Relaxed structures: CaVS3

In CaVS3, the spins of the V atoms were started parallel, alternating in sign from one plane of V to the next, or absent. Indices refer to the conventional cell of the ordered crystal (P4mm). The atoms, the lattice and the sizes of the moments relaxed in each state.

CaVS3 (P4mm), spins ferromagnetic, unstable to distortion according to a learned potential, relaxed in PBE (VASP):
{"group": "P4mm", "cell": {"a": 4.447, "c": 5.719}, "sites": [["Ca", "1b", 0.5, 0.5, 0.6993], ["S", "1a", 0, 0, 0.512], ["S", "2c", 0, 0.5, 0.0084], ["V", "1a", 0, 0, 0.132]]}

CaVS3 (P4mm), spins alternating (001) planes, relaxed in PBE (VASP):
{"group": "P4mm", "cell": {"a": 4.445, "c": 5.728}, "sites": [["Ca", "1b", 0.5, 0.5, 0.6993], ["S", "1a", 0, 0, 0.5115], ["S", "2c", 0, 0.5, 0.0085], ["V", "1a", 0, 0, 0.1322]]}

CaVS3 (started in P4mm), spins alternating (100) planes, relaxed in PBE (VASP):
{"group": "Pmm2", "cell": {"a": 3.791, "b": 4.465, "c": 6.361}, "sites": [["Ca", "1d", 0.5, 0.5, 0.4642], ["S", "1a", 0, 0, 0.4724], ["S", "1b", 0, 0.5, 0.8194], ["S", "1c", 0.5, 0, 0.0407], ["V", "1a", 0, 0, 0.8433]]}

CaVS3 (P4mm), spins alternating (110) planes, relaxed in PBE (VASP):
{"group": "P4mm", "cell": {"a": 4.556, "c": 5.526}, "sites": [["Ca", "1b", 0.5, 0.5, 0.7171], ["S", "1a", 0, 0, 0.5077], ["S", "2c", 0, 0.5, 0.0061], ["V", "1a", 0, 0, 0.1231]]}

CaVS3 (P4mm), no spin, relaxed in PBE (VASP):
{"group": "P4mm", "cell": {"a": 4.509, "c": 5.569}, "sites": [["Ca", "1b", 0.5, 0.5, 0.7121], ["S", "1a", 0, 0, 0.5072], ["S", "2c", 0, 0.5, 0.0087], ["V", "1a", 0, 0, 0.1233]]}
